Relaxed structures: SrMgSe2

In strained SrMgSe2, one Sr atom in 7 was replaced by Rb or Ag. All runs used one cell of 28 atoms, in which the atoms and the lattice normal to the strained plane relaxed.

SrMgSe2 (R-3m), under -1.5% of biaxial strain in the (0001) plane ({111} on the underlying cubic axes), relaxed in PBEsol (Quantum ESPRESSO):
{"group": "R-3m", "cell": {"a": 4.063, "c": 20.37}, "sites": [["Mg", "3a", 0, 0, 0], ["Se", "6c", 0, 0, 0.2608], ["Sr", "3b", 0, 0, 0.5]]}

Rb substituting for Sr in SrMgSe2 (R-3m), under -1.5% of biaxial strain in the (0001) plane ({111} on the underlying cubic axes), 1 in 7, relaxed in PBEsol (Quantum ESPRESSO):
{"group": "R-3", "cell": {"a": 10.749, "c": 20.598}, "sites": [["Mg", "3a", 0, 0, 0], ["Mg", "18f", 0.0503, 0.238, 0.6659], ["Rb", "3b", 0, 0, 0.5], ["Se", "6c", 0, 0, 0.2602], ["Se", "18f", 0.0459, 0.2353, 0.9263], ["Se", "18f", 0.0482, 0.2468, 0.4018], ["Sr", "18f", 0.049, 0.2408, 0.1675]]}

Ag substituting for Sr in SrMgSe2 (R-3m), under -1.5% of biaxial strain in the (0001) plane ({111} on the underlying cubic axes), 1 in 7, spin-polarized, relaxed in PBEsol (Quantum ESPRESSO):
{"group": "R-3", "cell": {"a": 10.749, "c": 20.156}, "sites": [["Ag", "3b", 0, 0, 0.5], ["Mg", "3a", 0, 0, 0], ["Mg", "18f", 0.0488, 0.2347, 0.6675], ["Se", "6c", 0, 0, 0.2556], ["Se", "18f", 0.0496, 0.2248, 0.4069], ["Se", "18f", 0.0497, 0.2404, 0.9282], ["Sr", "18f", 0.0525, 0.2462, 0.1646]]}
